Computed properties of ZnSbS (Pmn21)

ZnSbS was derived from CoSbS (Pmn21) by replacing Co by Zn.

How was it computed?
Our DFT code relaxed the cell in r2SCAN, with our DFT code's soft PAW datasets, plane waves to 500 eV, Gaussian smearing of 0.1 eV. A copy was also relaxed with PBEsol (our DFT code).

Computing times, on virtual CPUs of a shared AMD EPYC server
Method | k-points | One run
r2SCAN (our DFT code) | 10×7×6 | 85 s on 1 CPU
PBEsol (our DFT code) | 10×7×6 | 50 s on 1 CPU
r2SCAN (our DFT code, second run) | 10×7×6 | 39 s on 1 CPU
HSE06 (our DFT code) | 8×6×5 | 73 s on 4 CPUs
One run is the wall time to compute the 6-atom cell from scratch, at fixed geometry with those k-points, plus any analysis of its bands, orbitals and charges, which differs between methods.

The cell's proportions changed by 56% as it relaxed. A machine-learned potential finds that this structure, once disturbed, distorts and gains at least 44 meV per atom. The formation energy's elemental references include the S8 molecule. The plasma energy is the unscreened one, from the bands' slopes on the Fermi surface, which was sampled on a fine grid of its own, and not on the k-mesh. It is not the plasmon's energy, which is shifted by transitions between bands. Among metals that have been measured, Drude fits to optical data mostly come within 10% of such values for simple and noble metals. They are up to about 40% lower for transition metals and their compounds, and lower still for strongly correlated ones. The mean over directions is a root mean square. The product ρλ of resistivity and mean free path follows from the Fermi surface alone, which was sampled on a fine grid of its own, and not on the k-mesh. It assumes one mean free path λ for all electrons, and gives neither ρ nor λ by itself. The smaller it is, the less resistivity a thin film's or wire's surfaces add. As a guide to real films it is rough: among metals that have been measured, fits to resistivity against thickness match it for some, and are larger for most, at times tenfold. The mean over directions is a harmonic one.

What does the calculation predict?
Method | Formation energy (eV/atom) | Volume per atom (Å³) | Drude plasma energy (mean over directions), in eV | Resistivity times mean free path, ρλ (mean over directions), in 10⁻¹⁶ Ω m²
r2SCAN | −0.335 | 24.60 | 3.75 | 41.0
PBEsol | −0.247 | 22.98 | 3.71 | 36.3

It has no band gap in r2SCAN, and the states at the Fermi level are mainly Sb p. It has none in HSE06 either. GAM in the program VASP disagrees on the volume per atom, giving 28.16 Å³. The machine-learned potential MACE-MPA-0 has no result, as it relaxes the crystal to another structure.

What is known of its stability?
At 0 K, PBEsol finds almost no stiffness against one strain.

Where are the atoms?
The crystal is orthorhombic, Pmn21 (No. 31), with a = 3.441 Å, b = 7.469 Å, c = 5.744 Å. Its sites are S 2a (0, 0.101, 0.628); Zn 2a (0, 0.107, 0.033); Sb 2a (0, 0.358, 0.347).